MgPb2HgTe4 (Pm)

MgPb2HgTe4 was built from MgCd2HgTe4 (Pm; itself made from CdTe by substitution) by replacing Cd by Pb.

Method
r2SCAN: meta-GGA DFT (our DFT code), gave the structure
HSE06: hybrid DFT (our DFT code), at the r2SCAN geometry
PBEsol: plane-wave DFT (our DFT code), relaxed for itself

Computing times, on virtual CPUs of a shared AMD EPYC server
Method | k-points | One run
r2SCAN (our DFT code) | 5×8×5 | 5.1 min on 1 CPU
r2SCAN (GPAW) | 5×8×5 | not given
PBEsol (our DFT code) | 5×8×5 | 2.9 min on 1 CPU
rSCAN (VASP) | 5×8×5 | not given
TASK (GPAW) | 5×8×5 | not given
HISS (our DFT code) | 3×4×3 | 97 s on 2 CPUs
HSE06 (our DFT code) | 3×4×3 | 91 s on 2 CPUs
One run is the wall time to compute the 8-atom cell from scratch, at fixed geometry with those k-points, plus any analysis of its bands, orbitals and charges, which differs between methods.

An atom moved by 0.9 Å as the cell relaxed, so its bonds may not be those that it was built with. The cell's proportions changed by 42% as it relaxed. Spin-orbit coupling is left out of the properties listed below, though the crystal holds Hg, Pb and Te.

Properties
Band gap (eV): r2SCAN gives 0.72, HSE06 gives 0.99, PBEsol gives 0.32
Formation energy (eV/atom): r2SCAN gives −0.483, PBEsol gives −0.335
Volume per atom (Å³): r2SCAN gives 36.46, PBEsol gives 34.90
Harmonic-mean electron mass (m_e): r2SCAN gives 0.186, PBEsol gives 0.154

In r2SCAN the gap is indirect; the valence edge is mainly Te p; the conduction edge is mainly Pb p and Hg s.

Stability
At 0 K, the machine-learned potential PET-OMat-S finds no imaginary vibration in a supercell of 32 atoms.

Structure
data_MgPb2HgTe4
_symmetry_space_group_name_H-M 'Pm'
_symmetry_Int_Tables_number 6
_cell_length_a 7.795
_cell_length_b 4.521
_cell_length_c 8.676
_cell_angle_alpha 90
_cell_angle_beta 107.41
_cell_angle_gamma 90
loop_
_atom_site_label
_atom_site_fract_x
_atom_site_fract_y
_atom_site_fract_z
Mg1 0.4382 0.5 0.9993
Pb1 0.0922 0 0.4575
Pb2 0.59 0.5 0.4597
Te1 0.8244 0 0.6561
Te2 0.6409 0 0.1307
Te3 0.3228 0.5 0.6592
Te4 0.1544 0.5 0.1356
Hg1 0.937 0 0.0018